Relaxed structures: BaTiN2

Hydrostatic pressure was applied to BaTiN2. The atoms and the lattice relaxed at each pressure.

BaTiN2 (I-42d), relaxed in r2SCAN+SOC:
{"group": "I-42d", "cell": {"a": 5.783, "c": 8.153}, "sites": [["Ba", "4a", 0, 0, 0], ["N", "8d", 0.1301, 0.75, 0.625], ["Ti", "4b", 0, 0, 0.5]]}

BaTiN2 (I-42d), at 5 GPa, relaxed in r2SCAN:
{"group": "I-42d", "cell": {"a": 5.744, "c": 7.883}, "sites": [["Ba", "4a", 0, 0, 0], ["N", "8d", 0.1346, 0.75, 0.625], ["Ti", "4b", 0, 0, 0.5]]}

BaTiN2 (I-42d), at 5 GPa, relaxed in PBEsol:
{"group": "I-42d", "cell": {"a": 5.705, "c": 7.769}, "sites": [["Ba", "4a", 0, 0, 0], ["N", "8d", 0.1386, 0.75, 0.625], ["Ti", "4b", 0, 0, 0.5]]}

BaTiN2 (I-42d), at 5 GPa, relaxed in r2SCAN+SOC:
{"group": "I-42d", "cell": {"a": 5.744, "c": 7.884}, "sites": [["Ba", "4a", 0, 0, 0], ["N", "8d", 0.1346, 0.75, 0.625], ["Ti", "4b", 0, 0, 0.5]]}

BaTiN2 (I-42d), at 10 GPa, relaxed in r2SCAN:
{"group": "I-42d", "cell": {"a": 5.712, "c": 7.655}, "sites": [["Ba", "4a", 0, 0, 0], ["N", "8d", 0.1383, 0.75, 0.625], ["Ti", "4b", 0, 0, 0.5]]}

BaTiN2 (I-42d), at 10 GPa, relaxed in PBEsol:
{"group": "I-42d", "cell": {"a": 5.676, "c": 7.535}, "sites": [["Ba", "4a", 0, 0, 0], ["N", "8d", 0.1423, 0.75, 0.625], ["Ti", "4b", 0, 0, 0.5]]}

BaTiN2 (I-42d), at 10 GPa, relaxed in r2SCAN+SOC:
{"group": "I-42d", "cell": {"a": 5.712, "c": 7.656}, "sites": [["Ba", "4a", 0, 0, 0], ["N", "8d", 0.1383, 0.75, 0.625], ["Ti", "4b", 0, 0, 0.5]]}

BaTiN2 (I-42d), at 20 GPa, relaxed in r2SCAN:
{"group": "I-42d", "cell": {"a": 5.659, "c": 7.29}, "sites": [["Ba", "4a", 0, 0, 0], ["N", "8d", 0.1442, 0.75, 0.625], ["Ti", "4b", 0, 0, 0.5]]}

BaTiN2 (I-42d), at 20 GPa, relaxed in PBEsol:
{"group": "I-42d", "cell": {"a": 5.625, "c": 7.166}, "sites": [["Ba", "4a", 0, 0, 0], ["N", "8d", 0.1481, 0.75, 0.625], ["Ti", "4b", 0, 0, 0.5]]}

BaTiN2 (I-42d), at 20 GPa, relaxed in r2SCAN+SOC:
{"group": "I-42d", "cell": {"a": 5.659, "c": 7.29}, "sites": [["Ba", "4a", 0, 0, 0], ["N", "8d", 0.1442, 0.75, 0.625], ["Ti", "4b", 0, 0, 0.5]]}
